Relaxed structures: AgCu4In3

In AgCu4In3, every Ag atom was replaced by Mn, Pd or Au. Each began in the structure of AgCu4In3, and the atoms and the lattice relaxed within its symmetry.

AgCu4In3 (P3m1), unstable to distortion according to a learned potential, relaxed in r2SCAN (VASP):
{"group": "P3m1", "cell": {"a": 3.031, "c": 17.263}, "sites": [["Ag", "1a", 0, 0, 0.3854], ["Cu", "1a", 0, 0, 0.8499], ["Cu", "1b", "1/3", "2/3", 0.2679], ["Cu", "1b", "1/3", "2/3", 0.5035], ["Cu", "1b", "1/3", "2/3", 0.7491], ["In", "1b", "1/3", "2/3", 0.9744], ["In", "1c", "2/3", "1/3", 0.1438], ["In", "1c", "2/3", "1/3", 0.6259]]}

MnCu4In3 (P3m1), spin-polarized, unstable to distortion according to a learned potential, relaxed in PBEsol (GPAW):
{"group": "P3m1", "cell": {"a": 3.003, "c": 16.885}, "sites": [["Cu", "1a", 0, 0, 0.8514], ["Cu", "1b", "1/3", "2/3", 0.2743], ["Cu", "1b", "1/3", "2/3", 0.4957], ["Cu", "1b", "1/3", "2/3", 0.7472], ["In", "1b", "1/3", "2/3", 0.9779], ["In", "1c", "2/3", "1/3", 0.1461], ["In", "1c", "2/3", "1/3", 0.6223], ["Mn", "1a", 0, 0, 0.3851]]}

PdCu4In3 (P3m1), unstable to distortion according to a learned potential, relaxed in PBEsol (GPAW):
{"group": "P3m1", "cell": {"a": 3.018, "c": 16.683}, "sites": [["Cu", "1a", 0, 0, 0.8517], ["Cu", "1b", "1/3", "2/3", 0.2714], ["Cu", "1b", "1/3", "2/3", 0.498], ["Cu", "1b", "1/3", "2/3", 0.7472], ["In", "1b", "1/3", "2/3", 0.9788], ["In", "1c", "2/3", "1/3", 0.1465], ["In", "1c", "2/3", "1/3", 0.6217], ["Pd", "1a", 0, 0, 0.3847]]}

AuCu4In3 (P3m1), unstable to distortion according to a learned potential, relaxed in PBEsol (GPAW):
{"group": "P3m1", "cell": {"a": 3.034, "c": 16.848}, "sites": [["Au", "1a", 0, 0, 0.3844], ["Cu", "1a", 0, 0, 0.8521], ["Cu", "1b", "1/3", "2/3", 0.2665], ["Cu", "1b", "1/3", "2/3", 0.5026], ["Cu", "1b", "1/3", "2/3", 0.7491], ["In", "1b", "1/3", "2/3", 0.9772], ["In", "1c", "2/3", "1/3", 0.1427], ["In", "1c", "2/3", "1/3", 0.6253]]}

MnCu4In3 (P3m1), held on the lattice of AgCu4In3, spin-polarized, relaxed in r2SCAN (VASP):
{"group": "P3m1", "cell": {"a": 3.031, "c": 17.266}, "sites": [["Cu", "1a", 0, 0, 0.8496], ["Cu", "1b", "1/3", "2/3", 0.2735], ["Cu", "1b", "1/3", "2/3", 0.4981], ["Cu", "1b", "1/3", "2/3", 0.748], ["In", "1b", "1/3", "2/3", 0.9753], ["In", "1c", "2/3", "1/3", 0.146], ["In", "1c", "2/3", "1/3", 0.6238], ["Mn", "1a", 0, 0, 0.3856]]}

MnCu4In3 (P3m1), held on the lattice of AgCu4In3, spin-polarized, relaxed in PBEsol (GPAW):
{"group": "P3m1", "cell": {"a": 3.0, "c": 17.152}, "sites": [["Cu", "1a", 0, 0, 0.8496], ["Cu", "1b", "1/3", "2/3", 0.2763], ["Cu", "1b", "1/3", "2/3", 0.4961], ["Cu", "1b", "1/3", "2/3", 0.7462], ["In", "1b", "1/3", "2/3", 0.9759], ["In", "1c", "2/3", "1/3", 0.1479], ["In", "1c", "2/3", "1/3", 0.6219], ["Mn", "1a", 0, 0, 0.3861]]}
